Relaxed structures: Zr2TiSe3Te3

Hydrostatic pressure was applied to Zr2TiSe3Te3. The atoms and the lattice relaxed at each pressure.

Zr2TiSe3Te3 (P3m1), relaxed in r2SCAN+D3(BJ) (VASP):
{"group": "P3m1", "cell": {"a": 3.809, "c": 19.329}, "sites": [["Se", "1b", "1/3", "2/3", 0.0791], ["Se", "1b", "1/3", "2/3", 0.4184], ["Se", "1c", "2/3", "1/3", 0.9177], ["Te", "1b", "1/3", "2/3", 0.7551], ["Te", "1c", "2/3", "1/3", 0.2424], ["Te", "1c", "2/3", "1/3", 0.5806], ["Ti", "1a", 0, 0, 0.668], ["Zr", "1a", 0, 0, 0.3402], ["Zr", "1a", 0, 0, 0.9984]]}

Zr2TiSe3Te3 (P3m1), relaxed in rev-vdW-DF2 (VASP):
{"group": "P3m1", "cell": {"a": 3.777, "c": 19.195}, "sites": [["Se", "1b", "1/3", "2/3", 0.0815], ["Se", "1b", "1/3", "2/3", 0.4208], ["Se", "1c", "2/3", "1/3", 0.9152], ["Te", "1b", "1/3", "2/3", 0.7575], ["Te", "1c", "2/3", "1/3", 0.2399], ["Te", "1c", "2/3", "1/3", 0.5785], ["Ti", "1a", 0, 0, 0.6681], ["Zr", "1a", 0, 0, 0.34], ["Zr", "1a", 0, 0, 0.9984]]}

Zr2TiSe3Te3 (P3m1), at 1.5 GPa, relaxed in r2SCAN+D3(BJ) (VASP):
{"group": "P3m1", "cell": {"a": 3.772, "c": 18.846}, "sites": [["Se", "1b", "1/3", "2/3", 0.0817], ["Se", "1b", "1/3", "2/3", 0.4209], ["Se", "1c", "2/3", "1/3", 0.9151], ["Te", "1b", "1/3", "2/3", 0.7577], ["Te", "1c", "2/3", "1/3", 0.2396], ["Te", "1c", "2/3", "1/3", 0.5784], ["Ti", "1a", 0, 0, 0.6681], ["Zr", "1a", 0, 0, 0.34], ["Zr", "1a", 0, 0, 0.9985]]}

Zr2TiSe3Te3 (P3m1), at 1.5 GPa, relaxed in rev-vdW-DF2 (VASP):
{"group": "P3m1", "cell": {"a": 3.739, "c": 18.736}, "sites": [["Se", "1b", "1/3", "2/3", 0.0841], ["Se", "1b", "1/3", "2/3", 0.4235], ["Se", "1c", "2/3", "1/3", 0.9126], ["Te", "1b", "1/3", "2/3", 0.7599], ["Te", "1c", "2/3", "1/3", 0.2371], ["Te", "1c", "2/3", "1/3", 0.5764], ["Ti", "1a", 0, 0, 0.6682], ["Zr", "1a", 0, 0, 0.3397], ["Zr", "1a", 0, 0, 0.9984]]}

Zr2TiSe3Te3 (P3m1), at 3 GPa, relaxed in r2SCAN+D3(BJ) (VASP):
{"group": "P3m1", "cell": {"a": 3.74, "c": 18.513}, "sites": [["Se", "1b", "1/3", "2/3", 0.0836], ["Se", "1b", "1/3", "2/3", 0.4229], ["Se", "1c", "2/3", "1/3", 0.9132], ["Te", "1b", "1/3", "2/3", 0.7594], ["Te", "1c", "2/3", "1/3", 0.2376], ["Te", "1c", "2/3", "1/3", 0.5767], ["Ti", "1a", 0, 0, 0.6682], ["Zr", "1a", 0, 0, 0.3399], ["Zr", "1a", 0, 0, 0.9985]]}

Zr2TiSe3Te3 (P3m1), at 3 GPa, relaxed in rev-vdW-DF2 (VASP):
{"group": "P3m1", "cell": {"a": 3.703, "c": 18.481}, "sites": [["Se", "1b", "1/3", "2/3", 0.0858], ["Se", "1b", "1/3", "2/3", 0.4253], ["Se", "1c", "2/3", "1/3", 0.9109], ["Te", "1b", "1/3", "2/3", 0.7615], ["Te", "1c", "2/3", "1/3", 0.2353], ["Te", "1c", "2/3", "1/3", 0.575], ["Ti", "1a", 0, 0, 0.6683], ["Zr", "1a", 0, 0, 0.3396], ["Zr", "1a", 0, 0, 0.9984]]}

Zr2TiSe3Te3 (P3m1), at 4.5 GPa, relaxed in r2SCAN+D3(BJ) (VASP):
{"group": "P3m1", "cell": {"a": 3.71, "c": 18.274}, "sites": [["Se", "1b", "1/3", "2/3", 0.0851], ["Se", "1b", "1/3", "2/3", 0.4245], ["Se", "1c", "2/3", "1/3", 0.9116], ["Te", "1b", "1/3", "2/3", 0.7607], ["Te", "1c", "2/3", "1/3", 0.2362], ["Te", "1c", "2/3", "1/3", 0.5755], ["Ti", "1a", 0, 0, 0.6682], ["Zr", "1a", 0, 0, 0.3398], ["Zr", "1a", 0, 0, 0.9984]]}

Zr2TiSe3Te3 (P3m1), at 4.5 GPa, relaxed in rev-vdW-DF2 (VASP):
{"group": "P3m1", "cell": {"a": 3.671, "c": 18.306}, "sites": [["Se", "1b", "1/3", "2/3", 0.087], ["Se", "1b", "1/3", "2/3", 0.4267], ["Se", "1c", "2/3", "1/3", 0.9095], ["Te", "1b", "1/3", "2/3", 0.7626], ["Te", "1c", "2/3", "1/3", 0.2339], ["Te", "1c", "2/3", "1/3", 0.5741], ["Ti", "1a", 0, 0, 0.6684], ["Zr", "1a", 0, 0, 0.3396], ["Zr", "1a", 0, 0, 0.9983]]}
